Y2Sc2Ag7Hg (P1)

This crystal was derived from YScAg4 (C2/m) by replacing 12.5% of the Ag by Hg in an ordered pattern.

How was it computed?
We optimised the atoms and lattice with plane-wave PBEsol in VASP. We then ran GAM (VASP) on the result. For comparison we relaxed it with the machine-learned potential PET-OMat-S.

Computing times, on virtual CPUs of a shared Intel Xeon server
Method | k-points | One run
PBEsol (VASP) | 7×5×5 | 4.3 min on 6 CPUs
GAM (VASP) | 7×5×5 | 4.9 min on 4 CPUs
r2SCAN (VASP) | 7×5×5 | 4.7 min on 8 CPUs
PET-OMat-S | n/a | under 1 s on 1 CPU
One run is the wall time to compute the 12-atom cell from scratch, at fixed geometry with those k-points, plus any analysis of its bands, orbitals and charges, which differs between methods.

GAM is a nonseparable gradient functional of the Minnesota family, made for molecules, including those with transition metals. The density of states is a broadened average over interpolated bands, and can be 20% or more from the value at the Fermi level itself. The k-mesh alone changes the proportions of a cell here by 16.6%, so axial ratios and single lattice constants are uncertain by about that much.

Where are the atoms?
The crystal is triclinic (P1). Its primitive cell in POSCAR format:
Y2Sc2Ag7Hg
1.0
-4.8148 1.8277 -0.0213
0.0026 7.3178 0.0007
-2.1814 -1.8309 -6.6664
Sc Y Hg Ag
2 2 1 7
Direct
0.4986 0.748 0.5026
0.498 0.2538 0.5023
0.0034 0.0004 0.9964
0.9988 0.4977 0.999
0.9954 0.8373 0.3458
0.9892 0.3395 0.346
0.01 0.1658 0.6554
0.004 0.6594 0.6593
0.5146 0.0786 0.8208
0.5152 0.5739 0.8184
0.4844 0.929 0.1758
0.4885 0.4166 0.1782

What does the calculation predict?
Formation energy (eV/atom): PBEsol gives −0.355, PET-OMat-S gives −0.327
Volume per atom (Å³): PBEsol gives 19.55, PET-OMat-S gives 20.66
Bulk modulus (GPa): PET-OMat-S gives 77
Density of states within 0.4 eV of E_F (states/eV per atom): PBEsol gives 0.37, GAM gives 0.47

It has no band gap in PBEsol.

What is known of its stability?
At 0 K, PET-OMat-S finds no imaginary vibration in a supercell of 24 atoms.